Orthorhombic KH2NiPO5 from first principles

The starting structure is Materials Project mp-644129.

Our DFT code relaxed the cell in HSE06, with our DFT code's soft PAW datasets, plane waves to 420 eV, Gaussian smearing of 0.02 eV. A copy was also relaxed with r2SCAN (our DFT code).

Computing times, on virtual CPUs of a shared AMD EPYC server
Method | k-points | One run
HSE06 (our DFT code) | 4×3×5 | 1.7 min on 4 CPUs
HSE06 (VASP) | 3×2×3 | not given
r2SCAN (our DFT code) | 4×3×5 | 2.4 min on 1 CPU
r2SCAN (our DFT code, second run) | 4×3×5 | 89 s on 1 CPU
HISS (our DFT code) | 2×2×3 | 2.9 min on 1 CPU
PBEsol+DMFT (w2dynamics) | 8×6×4 | not given
One run is the wall time to compute the 20-atom cell from scratch, at fixed geometry with those k-points, plus any analysis of its bands, orbitals and charges, which differs between methods. Semilocal runs correct the energies, forces and stresses of HSE06 (VASP) for a coarse k-mesh, and a single run's time leaves them out. DMFT's k-points and times are for primitive cells, which can have fewer atoms, and one run covers its bands and all the iterations of its loop.

The formation energy's elemental references include orthorhombic P. Bulk KH2NiPO5 was computed with parallel spins. At its relaxed geometry under PBEsol, one antiparallel start ends within 15 meV per magnetic atom, so the true order is left open.

The crystal is orthorhombic (Pmn21). Its primitive cell in fractional coordinates:
a, b, c = 5.562, 8.286, 4.735 Å; α, β, γ = 90°, 90°, 90°
H 0.1395 0.3099 0.5431
H 0.3605 0.6901 0.0431
H 0.8605 0.3099 0.5431
H 0.6395 0.6901 0.0431
O 0 0.2934 0.4223
O 0.5 0.7066 0.9223
O 0 0.6781 0.8711
O 0.5 0.3219 0.3711
O 0 0.8875 0.4938
O 0.5 0.1125 0.9938
O 0.2209 0.6233 0.4093
O 0.2791 0.3767 0.9093
O 0.7791 0.6233 0.4093
O 0.7209 0.3767 0.9093
P 0 0.7078 0.5533
P 0.5 0.2922 0.0533
K 0 0.0428 0.9992
K 0.5 0.9572 0.4992
Ni 0 0.4839 0.1266
Ni 0.5 0.5161 0.6266

Property | Method and value
Band gap (eV) | HSE06 gives 5.21, r2SCAN gives 2.82
Formation energy (eV/atom) | HSE06 gives −1.848, r2SCAN gives −1.825
Spin moment per atom (μB) | HSE06 gives 0.20, r2SCAN gives 0.20
Volume per atom (Å³) | HSE06 gives 10.91, r2SCAN gives 10.70

In HSE06 the valence edge is mainly O p and Ni d. Local-orbital LDA in the program CP2K disagrees on the band gap, giving 1.01 eV. PBEsol in our DFT code disagrees on the band gap, giving 1.17 eV. Dynamical mean-field theory (PBEsol+DMFT in w2dynamics; U = 8.9 eV and J = 0.93 eV on Ni d; a static U of 8 eV on O p and 2 eV on P p) describes the paramagnet at 600 K. Such results depend on U and J, and a gap is typically 0.6 eV off. The paramagnet is an insulator, whose states are 54% Ni d just below the gap and 91% just above. It has a gap of about 6.1 eV and unscreened d moments of up to 1.9 μB.

At 0 K, PBEsol in our DFT code finds it unstable against strain.